Relaxed structures: CaSn2S3

In CaSn2S3, every Ca atom was replaced by Sr or Ba. Each began in the structure of CaSn2S3, and the atoms and the lattice relaxed within its symmetry.

CaSn2S3 (I4/mmm), relaxed in LDA (GPAW):
{"group": "I4/mmm", "cell": {"a": 3.998, "c": 17.036}, "sites": [["Ca", "2a", 0, 0, 0], ["S", "2b", 0, 0, 0.5], ["S", "4e", 0, 0, 0.1639], ["Sn", "4e", 0, 0, 0.3352]]}

CaSn2S3 (I4/mmm), relaxed in MS2 (GPAW):
{"group": "I4/mmm", "cell": {"a": 4.073, "c": 17.376}, "sites": [["Ca", "2a", 0, 0, 0], ["S", "2b", 0, 0, 0.5], ["S", "4e", 0, 0, 0.1632], ["Sn", "4e", 0, 0, 0.3352]]}

CaSn2S3 (I4/mmm), relaxed in AM05 (SIESTA):
{"group": "I4/mmm", "cell": {"a": 4.072, "c": 17.338}, "sites": [["Ca", "2a", 0, 0, 0], ["S", "2b", 0, 0, 0.5], ["S", "4e", 0, 0, 0.1633], ["Sn", "4e", 0, 0, 0.3351]]}

SrSn2S3 (I4/mmm), unstable to distortion according to a learned potential, relaxed in PBEsol (VASP):
{"group": "I4/mmm", "cell": {"a": 4.121, "c": 17.537}, "sites": [["S", "2b", 0, 0, 0.5], ["S", "4e", 0, 0, 0.1694], ["Sn", "4e", 0, 0, 0.3325], ["Sr", "2a", 0, 0, 0]]}

SrSn2S3 (I4/mmm), unstable to distortion according to a learned potential, relaxed in r2SCAN (VASP):
{"group": "I4/mmm", "cell": {"a": 4.171, "c": 17.744}, "sites": [["S", "2b", 0, 0, 0.5], ["S", "4e", 0, 0, 0.1699], ["Sn", "4e", 0, 0, 0.3317], ["Sr", "2a", 0, 0, 0]]}

SrSn2S3 (I4/mmm), unstable to distortion according to a learned potential, relaxed in LDA (GPAW):
{"group": "I4/mmm", "cell": {"a": 4.079, "c": 17.349}, "sites": [["S", "2b", 0, 0, 0.5], ["S", "4e", 0, 0, 0.1694], ["Sn", "4e", 0, 0, 0.3328], ["Sr", "2a", 0, 0, 0]]}

SrSn2S3 (I4/mmm), unstable to distortion according to a learned potential, relaxed in MS2 (GPAW):
{"group": "I4/mmm", "cell": {"a": 4.157, "c": 17.691}, "sites": [["S", "2b", 0, 0, 0.5], ["S", "4e", 0, 0, 0.1698], ["Sn", "4e", 0, 0, 0.3318], ["Sr", "2a", 0, 0, 0]]}

SrSn2S3 (I4/mmm), unstable to distortion according to a learned potential, relaxed in AM05 (SIESTA):
{"group": "I4/mmm", "cell": {"a": 4.153, "c": 17.677}, "sites": [["S", "2b", 0, 0, 0.5], ["S", "4e", 0, 0, 0.1691], ["Sn", "4e", 0, 0, 0.3325], ["Sr", "2a", 0, 0, 0]]}

BaSn2S3 (I4/mmm), unstable to distortion according to a learned potential, relaxed in PBEsol (VASP):
{"group": "I4/mmm", "cell": {"a": 4.236, "c": 17.858}, "sites": [["Ba", "2a", 0, 0, 0], ["S", "2b", 0, 0, 0.5], ["S", "4e", 0, 0, 0.1744], ["Sn", "4e", 0, 0, 0.3296]]}

BaSn2S3 (I4/mmm), unstable to distortion according to a learned potential, relaxed in r2SCAN (VASP):
{"group": "I4/mmm", "cell": {"a": 4.293, "c": 18.15}, "sites": [["Ba", "2a", 0, 0, 0], ["S", "2b", 0, 0, 0.5], ["S", "4e", 0, 0, 0.1761], ["Sn", "4e", 0, 0, 0.3275]]}

BaSn2S3 (I4/mmm), unstable to distortion according to a learned potential, relaxed in LDA (GPAW):
{"group": "I4/mmm", "cell": {"a": 4.204, "c": 17.69}, "sites": [["Ba", "2a", 0, 0, 0], ["S", "2b", 0, 0, 0.5], ["S", "4e", 0, 0, 0.1746], ["Sn", "4e", 0, 0, 0.3299]]}

BaSn2S3 (I4/mmm), unstable to distortion according to a learned potential, relaxed in MS2 (GPAW):
{"group": "I4/mmm", "cell": {"a": 4.284, "c": 18.081}, "sites": [["Ba", "2a", 0, 0, 0], ["S", "2b", 0, 0, 0.5], ["S", "4e", 0, 0, 0.1759], ["Sn", "4e", 0, 0, 0.328]]}

BaSn2S3 (I4/mmm), unstable to distortion according to a learned potential, relaxed in AM05 (SIESTA):
{"group": "I4/mmm", "cell": {"a": 4.271, "c": 18.03}, "sites": [["Ba", "2a", 0, 0, 0], ["S", "2b", 0, 0, 0.5], ["S", "4e", 0, 0, 0.1742], ["Sn", "4e", 0, 0, 0.3297]]}

SrSn2S3 (I4/mmm), held on the lattice of CaSn2S3, relaxed in HSE06 (VASP):
{"group": "I4/mmm", "cell": {"a": 4.082, "c": 17.418}, "sites": [["S", "2b", 0, 0, 0.5], ["S", "4e", 0, 0, 0.1699], ["Sn", "4e", 0, 0, 0.332], ["Sr", "2a", 0, 0, 0]]}

SrSn2S3 (I4/mmm), held on the lattice of CaSn2S3, relaxed in PBEsol (VASP):
{"group": "I4/mmm", "cell": {"a": 4.041, "c": 17.221}, "sites": [["S", "2b", 0, 0, 0.5], ["S", "4e", 0, 0, 0.1693], ["Sn", "4e", 0, 0, 0.3331], ["Sr", "2a", 0, 0, 0]]}

SrSn2S3 (I4/mmm), held on the lattice of CaSn2S3, relaxed in r2SCAN (VASP):
{"group": "I4/mmm", "cell": {"a": 4.087, "c": 17.429}, "sites": [["S", "2b", 0, 0, 0.5], ["S", "4e", 0, 0, 0.1695], ["Sn", "4e", 0, 0, 0.3326], ["Sr", "2a", 0, 0, 0]]}

SrSn2S3 (I4/mmm), held on the lattice of CaSn2S3, relaxed in LDA (GPAW):
{"group": "I4/mmm", "cell": {"a": 3.998, "c": 17.037}, "sites": [["S", "2b", 0, 0, 0.5], ["S", "4e", 0, 0, 0.1694], ["Sn", "4e", 0, 0, 0.3334], ["Sr", "2a", 0, 0, 0]]}

SrSn2S3 (I4/mmm), held on the lattice of CaSn2S3, relaxed in AM05 (SIESTA):
{"group": "I4/mmm", "cell": {"a": 4.072, "c": 17.337}, "sites": [["S", "2b", 0, 0, 0.5], ["S", "4e", 0, 0, 0.1689], ["Sn", "4e", 0, 0, 0.3331], ["Sr", "2a", 0, 0, 0]]}
